Ta2Nb2AsBi3 (C2)

This crystal was modelled from Ta2Nb2AsP3 (C2; itself made from NbP by substitution) by replacing P by Bi.

LDA: plane-wave DFT (VASP), gave the structure
PET-OMAD-S: machine-learned potential, relaxed for itself

Computing times, on virtual CPUs of a shared server
Method | k-points | One run
LDA (VASP) | 8×8×8 | 3.6 min on 8 CPUs
PET-OMAD-S | n/a | under 1 s on 1 CPU
One run is the wall time to compute the 8-atom cell from scratch, at fixed geometry with those k-points, plus any analysis of its bands, orbitals and charges, which differs between methods.

The density of states is a broadened average over interpolated bands, and can be 20% or more from the value at the Fermi level itself.

Property | Method and value
Formation energy (eV/atom) | LDA gives 0.153, PET-OMAD-S gives 0.164
Volume per atom (Å³) | LDA gives 20.72, PET-OMAD-S gives 21.09
Bulk modulus (GPa) | PET-OMAD-S gives 131
Density of states at E_F (states/eV per atom) | LDA gives 0.28

It has no band gap in LDA, and the states at the Fermi level are mainly Nb d and Ta d.

At 0 K, PET-OMAD-S finds no imaginary vibration in a supercell of 64 atoms. In LDA it is unstable against its elements.

data_Ta2Nb2AsBi3
_symmetry_space_group_name_H-M 'C2'
_symmetry_Int_Tables_number 5
_cell_length_a 5.218
_cell_length_b 12.207
_cell_length_c 5.206
_cell_angle_alpha 90
_cell_angle_beta 90.02
_cell_angle_gamma 90
loop_
_atom_site_label
_atom_site_fract_x
_atom_site_fract_y
_atom_site_fract_z
Bi1 0.2637 0.168 0.2597
Bi2 0 0.914 0.5
As1 0 0.4225 0
Nb1 0.2259 0.2573 0.7693
Ta1 0 0.9945 0
Ta2 0 0.4879 0.5